Orthorhombic NdFe4C from first principles

The starting structure is that of SrPd4B (Pnma), with Sr replaced by Nd, Pd replaced by Fe, and B replaced by C.

VASP relaxed the atoms and the lattice in PBE, with PBE PAW potentials (C, Fe_pv, Nd_3), a 520 eV cutoff, Gaussian smearing of 0.1 eV and 5×5×3 k-points along the computed cell's own vectors. The spins are collinear and spin–orbit coupling is left out, so no moment has an orbital part. An atom's moment is the part within a sphere round it, so the atoms' moments needn't add up to the cell's. In a test, such moments on V to Ni lay typically 0.2 to 0.4 μB from measured ordered moments.

Computing times, on virtual CPUs of a shared server
Method | k-points | Work | Runs | Total CPU time
PBE (VASP) | 5×5×3 | 1 cell of 24 atoms, relaxed | 4 | 3.9 h
A total includes any relaxation, mostly from another method's geometry, and further runs for band edges, spin states, other properties or references, whose cells and meshes can differ.

The 4f electrons of Nd are frozen in the core, as in Nd³⁺, so no computed moment includes theirs. By Hund's rules the free ion has 3.27 μB, from spin and orbit together, and a crystal's field can lower that. The PBE formation energy is against the pure elements, each relaxed by the same method, and has no fitted corrections. In a test on known compounds, such values lay typically 0.05 eV per atom from measured enthalpies, and over 0.18 in one case of ten. It doesn't show whether the crystal is stable against other compounds.

The crystal is orthorhombic, Pnma (No. 62), with a = 5.512 Å, b = 5.089 Å, c = 11.151 Å. These and the sites are of the conventional cell, and the computed one has 24 atoms.

Element | Site | Position | Spin moment in PBE, without the 4f electrons of Nd (μB)
C | 4c | 0.1050, 1/4, 0.9444 | −0.12
Fe | 4c | 0.1058, 1/4, 0.7631 | 2.12
Fe | 4c | 0.0411, 3/4, 0.4398 | 2.01
Fe | 8d | 0.1644, 0.5024, 0.0804 | 1.65
Nd | 4c | 0.1787, 1/4, 0.3328 | −0.23

Net spin moment of the 24-atom cell, without the 4f electrons of Nd: PBE gives 27.25 μB
Formation energy: PBE gives −0.017 eV/atom
Volume: PBE gives 13.03 Å³ per atom

In PBE the state given has parallel spins, and no gap or one of under 0.1 eV. Its spins started with sizes of 3 μB on Fe. The crystal was relaxed from a start with parallel spins. No other order was tried, so the true one is left open. The relaxation kept the symmetry of the atoms and their starting spins. Any distortions of under 0.02 Å were then averaged out.